Relaxed structures: Y2Sc4AlN7

A uniaxial stress strained Y2Sc4AlN7 along [100]. Positive strain is tensile. Indices refer to the conventional cell of the ordered crystal (Imm2). The atoms and the rest of the lattice relaxed, so that the only stress is the imposed one.

Y2Sc4AlN7 (Imm2), +1% uniaxial strain along [100], relaxed in PBE (VASP):
{"group": "Imm2", "cell": {"a": 3.265, "b": 4.622, "c": 22.665}, "sites": [["Al", "2a", 0, 0, 0.0037], ["N", "2b", 0, 0.5, 0.0071], ["N", "2b", 0, 0.5, 0.1426], ["N", "2b", 0, 0.5, 0.2861], ["N", "2b", 0, 0.5, 0.434], ["N", "2b", 0, 0.5, 0.5654], ["N", "2b", 0, 0.5, 0.7063], ["N", "2b", 0, 0.5, 0.8581], ["Sc", "2a", 0, 0, 0.1389], ["Sc", "2a", 0, 0, 0.5714], ["Sc", "2a", 0, 0, 0.7102], ["Sc", "2a", 0, 0, 0.8588], ["Y", "2a", 0, 0, 0.2838], ["Y", "2a", 0, 0, 0.4335]]}

Y2Sc4AlN7 (Imm2), +2% uniaxial strain along [100], relaxed in PBE (VASP):
{"group": "Imm2", "cell": {"a": 3.298, "b": 4.609, "c": 22.645}, "sites": [["Al", "2a", 0, 0, 0.0038], ["N", "2b", 0, 0.5, 0.007], ["N", "2b", 0, 0.5, 0.1426], ["N", "2b", 0, 0.5, 0.286], ["N", "2b", 0, 0.5, 0.4335], ["N", "2b", 0, 0.5, 0.5654], ["N", "2b", 0, 0.5, 0.7064], ["N", "2b", 0, 0.5, 0.8581], ["Sc", "2a", 0, 0, 0.1392], ["Sc", "2a", 0, 0, 0.5714], ["Sc", "2a", 0, 0, 0.7103], ["Sc", "2a", 0, 0, 0.8589], ["Y", "2a", 0, 0, 0.284], ["Y", "2a", 0, 0, 0.4335]]}

Y2Sc4AlN7 (Imm2), +3% uniaxial strain along [100], relaxed in PBE (VASP):
{"group": "Imm2", "cell": {"a": 3.33, "b": 4.596, "c": 22.63}, "sites": [["Al", "2a", 0, 0, 0.0041], ["N", "2b", 0, 0.5, 0.0069], ["N", "2b", 0, 0.5, 0.1424], ["N", "2b", 0, 0.5, 0.2856], ["N", "2b", 0, 0.5, 0.4327], ["N", "2b", 0, 0.5, 0.5653], ["N", "2b", 0, 0.5, 0.7064], ["N", "2b", 0, 0.5, 0.8581], ["Sc", "2a", 0, 0, 0.1395], ["Sc", "2a", 0, 0, 0.5716], ["Sc", "2a", 0, 0, 0.7105], ["Sc", "2a", 0, 0, 0.8591], ["Y", "2a", 0, 0, 0.2842], ["Y", "2a", 0, 0, 0.4335]]}

Y2Sc4AlN7 (Imm2), +3% uniaxial strain along [100], other dimensions held, relaxed in PBE (VASP):
{"group": "Imm2", "cell": {"a": 3.33, "b": 4.634, "c": 22.69}, "sites": [["Al", "2a", 0, 0, 0.004], ["N", "2b", 0, 0.5, 0.007], ["N", "2b", 0, 0.5, 0.1426], ["N", "2b", 0, 0.5, 0.2858], ["N", "2b", 0, 0.5, 0.4331], ["N", "2b", 0, 0.5, 0.5654], ["N", "2b", 0, 0.5, 0.7064], ["N", "2b", 0, 0.5, 0.8581], ["Sc", "2a", 0, 0, 0.1395], ["Sc", "2a", 0, 0, 0.5714], ["Sc", "2a", 0, 0, 0.7104], ["Sc", "2a", 0, 0, 0.8589], ["Y", "2a", 0, 0, 0.2841], ["Y", "2a", 0, 0, 0.4334]]}
